Crystal record: B4NAsSb2 (P3m1)

B4NAsSb2 was modelled from Ga4NAsSb2 (P3m1; itself made from GaAs by substitution) by replacing Ga by B.

How was it computed?
r2SCAN: meta-GGA DFT (VASP), gave the structure
HSE06: hybrid DFT (VASP), at the r2SCAN geometry
PET-OMat-S: machine-learned potential, relaxed for itself

Computing times, on virtual CPUs of a shared Intel Xeon server
Method | k-points | One run
r2SCAN (VASP) | 13×13×3 | 3.1 min on 1 CPU
OFR2 (VASP) | 13×13×3 | 87 s on 1 CPU
HSE06 (VASP) | 14×14×4 | 28 min on 16 CPUs
PET-OMat-S | n/a | under 1 s on 1 CPU
One run is the wall time to compute the 8-atom cell from scratch, at fixed geometry with those k-points, plus any analysis of its bands, orbitals and charges, which differs between methods. HSE06 (VASP) takes its exact exchange from every second k-point along each axis.

A machine-learned potential finds that this structure, once disturbed, distorts and gains at least 312 meV per atom. HSE06 tends to make a metal's bands too wide and its moments too large, so a GGA is often nearer to measurement. The density of states is a broadened average over interpolated bands, and can be 20% or more from the value at the Fermi level itself.

What does the calculation predict?
Property | r2SCAN | HSE06 | PET-OMat-S
Formation energy (eV/atom) | 0.545 | n/a | 0.580
Volume per atom (Å³) | 14.23 | n/a | 14.44
Density of states at E_F (states/eV per atom) | 0.14 | 0.08 | n/a

It has no band gap in r2SCAN. It has none in HSE06 either.

What is known of its stability?
At 0 K, PET-OMat-S finds it unstable, with imaginary vibration at the zone centre (down to 312i cm⁻¹). In r2SCAN it is unstable against its elements.

Where are the atoms?
data_B4NAsSb2
_symmetry_space_group_name_H-M 'P3m1'
_symmetry_Int_Tables_number 156
_cell_length_a 3.424
_cell_length_b 3.424
_cell_length_c 11.214
_cell_angle_alpha 90
_cell_angle_beta 90
_cell_angle_gamma 120
loop_
_atom_site_label
_atom_site_fract_x
_atom_site_fract_y
_atom_site_fract_z
N1 0.3333 0.6667 0.9273
B1 0 0 0.4969
B2 0.3333 0.6667 0.2522
B3 0 0 0.972
B4 0.3333 0.6667 0.7895
As1 0.3333 0.6667 0.4358
Sb1 0 0 0.1739
Sb2 0 0 0.7004